Relaxed structures: Nb

In pure Nb, a fraction x of the Nb atoms was replaced by W. Every composition used one cell of 4 atoms, and the atoms and the lattice relaxed.

Nb (Im-3m), relaxed in PW91 (GPAW):
{"group": "Im-3m", "cell": {"a": 3.304}, "sites": [["Nb", "2a", 0, 0, 0]]}

Nb3W (Fm-3m), relaxed in PBE (VASP):
{"group": "Fm-3m", "cell": {"a": 6.537}, "sites": [["Nb", "4b", 0, 0, 0.5], ["Nb", "8c", 0.25, 0.25, 0.25], ["W", "4a", 0, 0, 0]]}

NbW (Pm-3m), relaxed in PW91 (GPAW):
{"group": "Pm-3m", "cell": {"a": 3.236}, "sites": [["Nb", "1a", 0, 0, 0], ["W", "1b", 0.5, 0.5, 0.5]]}

NbW3 (Fm-3m), relaxed in PBE (VASP):
{"group": "Fm-3m", "cell": {"a": 6.418}, "sites": [["Nb", "4b", 0, 0, 0.5], ["W", "4a", 0, 0, 0], ["W", "8c", 0.25, 0.25, 0.25]]}

W (Im-3m), relaxed in PW91 (GPAW):
{"group": "Im-3m", "cell": {"a": 3.184}, "sites": [["W", "2a", 0, 0, 0]]}
